Crystal record: Ta2WMoC4 (P3m1)

Ta2WMoC4 was derived from Ta2WMoN4 (P3m1; itself made from MoN by substitution) by replacing N by C.

Method
r2SCAN: meta-GGA DFT (our DFT code), gave the structure
HSE06: hybrid DFT (our DFT code), at the r2SCAN geometry
PBEsol: plane-wave DFT (our DFT code), relaxed for itself

Computing times, on virtual CPUs of a shared AMD EPYC server
Method | k-points | One run
r2SCAN (our DFT code) | 16×16×4 | 1.8 min on 1 CPU
PBEsol (our DFT code) | 16×16×4 | 65 s on 1 CPU
MS-PBEl (VASP) | 16×16×4 | not given
SCAN (VASP) | 16×16×4 | not given
HSE06 (our DFT code) | 13×13×3 | 2 min on 6 CPUs
One run is the wall time to compute the 8-atom cell from scratch, at fixed geometry with those k-points, plus any analysis of its bands, orbitals and charges, which differs between methods.

The formation energy's elemental references include diamond-cubic C. HSE06 tends to make a metal's bands too wide and its moments too large, so a GGA is often nearer to measurement. The density of states is a broadened average over interpolated bands, and can be 20% or more from the value at the Fermi level itself.

Structure
{"space_group": "P3m1 (No. 156)", "abc_angstrom": [2.993, 2.993, 11.36], "angles": [90, 90, 120], "sites": [["C", "1b", 0.3333, 0.6667, 0.3723], ["C", "1c", 0.6667, 0.3333, 0.6179], ["C", "1c", 0.6667, 0.3333, 0.879], ["C", "1b", 0.3333, 0.6667, 0.1302], ["Mo", "1a", 0, 0, 0.2508], ["Ta", "1a", 0, 0, 0.7501], ["Ta", "1a", 0, 0, 0.0014], ["W", "1a", 0, 0, 0.4983]]}

Stability
At 0 K, the machine-learned potential PET-OMAD-S finds no imaginary vibration in a supercell of 32 atoms.

Properties
Formation energy (eV/atom): r2SCAN gives −0.189, PBEsol gives −0.175
Volume per atom (Å³): r2SCAN gives 11.01, PBEsol gives 10.83
Bulk modulus (GPa): PBEsol gives 344
Density of states at E_F (states/eV per atom): r2SCAN gives 0.59, HSE06 gives 0.52, PBEsol gives 0.63
Shear modulus (GPa): PBEsol gives 191
Debye temperature from elasticity (K): PBEsol gives 569

It has no band gap in r2SCAN, and the states at the Fermi level are mainly Ta d and W d. It has none in HSE06 either.